Relaxed structures: C

One point defect at a time was put into pure C: C vacancy; C interstitial; F interstitial. The perfect cell has 54 atoms. Its lattice was held, and the atoms relaxed.

A neutral C vacancy in C (Fd-3m), 54-atom cell, relaxed in PBE (GPAW):
{"group": "F-43m", "cell": {"a": 10.718}, "sites": [["C", "4c", 0.25, 0.25, 0.25], ["C", "16e", 0.0833, 0.0833, 0.5833], ["C", "16e", 0.0901, 0.0901, 0.9099], ["C", "16e", 0.1666, 0.1666, 0.6666], ["C", "16e", 0.1667, 0.1667, 0.3333], ["C", "24f", 0, 0, 0.3331], ["C", "24g", 0.0838, 0.25, 0.75], ["C", "48h", 0, 0.1653, 0.8347], ["C", "48h", 0.083, 0.083, 0.2497]]}

A neutral C interstitial in C (Fd-3m), 54-atom cell, spin-polarized, relaxed in PBE (GPAW):
{"group": "I-4m2", "cell": {"a": 7.579, "c": 10.718}, "sites": [["C", "2a", 0, 0, 0], ["C", "4e", 0, 0, 0.3327], ["C", "4f", 0, 0.5, 0.0864], ["C", "4f", 0, 0.5, 0.6899], ["C", "8g", 0.1667, 0.1667, 0.5], ["C", "8h", 0.1678, 0.3322, 0.25], ["C", "8i", 0, 0.1645, 0.0859], ["C", "8i", 0, 0.1663, 0.416], ["C", "8i", 0, 0.1716, 0.7478], ["C", "8i", 0, 0.3249, 0.6478], ["C", "8i", 0, 0.331, 0.0051], ["C", "8i", 0, 0.3323, 0.3321], ["C", "16j", 0.1659, 0.1697, 0.8327], ["C", "16j", 0.1693, 0.3298, 0.5767]]}

A neutral F interstitial in C (Fd-3m), 54-atom cell, spin-polarized, relaxed in PBE (GPAW):
{"group": "C2", "cell": {"a": 13.127, "b": 7.579, "c": 7.579, "beta": 125.26}, "sites": [["C", "4c", 0.0377, 0.6277, 0.3017], ["C", "4c", 0.0409, 0.2928, 0.2911], ["C", "4c", 0.0414, 0.9592, 0.2918], ["C", "4c", 0.0415, 0.9573, 0.9579], ["C", "4c", 0.0418, 0.9592, 0.6246], ["C", "4c", 0.0421, 0.2922, 0.6245], ["C", "4c", 0.0429, 0.6253, 0.6198], ["C", "4c", 0.0433, 0.2928, 0.9575], ["C", "4c", 0.0699, 0.6277, 0.9307], ["C", "4c", 0.123, 0.4603, 0.3705], ["C", "4c", 0.1231, 0.7919, 0.3741], ["C", "4c", 0.1236, 0.1254, 0.0418], ["C", "4c", 0.1245, 0.1261, 0.3753], ["C", "4c", 0.1245, 0.1256, 0.7084], ["C", "4c", 0.1255, 0.7929, 0.7065], ["C", "4c", 0.1269, 0.4575, 0.705], ["C", "4c", 0.128, 0.7941, 0.0407], ["C", "4c", 0.1383, 0.4527, 0.0369], ["C", "4c", 0.2059, 0.1247, 0.9585], ["C", "4c", 0.2073, 0.7906, 0.2911], ["C", "4c", 0.2077, 0.1258, 0.2927], ["C", "4c", 0.208, 0.1258, 0.6254], ["C", "4c", 0.2085, 0.7913, 0.9581], ["C", "4c", 0.2087, 0.793, 0.6245], ["C", "4c", 0.2088, 0.4602, 0.2874], ["C", "4c", 0.2091, 0.4582, 0.6214], ["C", "4c", 0.215, 0.4545, 0.9557], ["F", "2a", 0, 0.5633, 0]]}
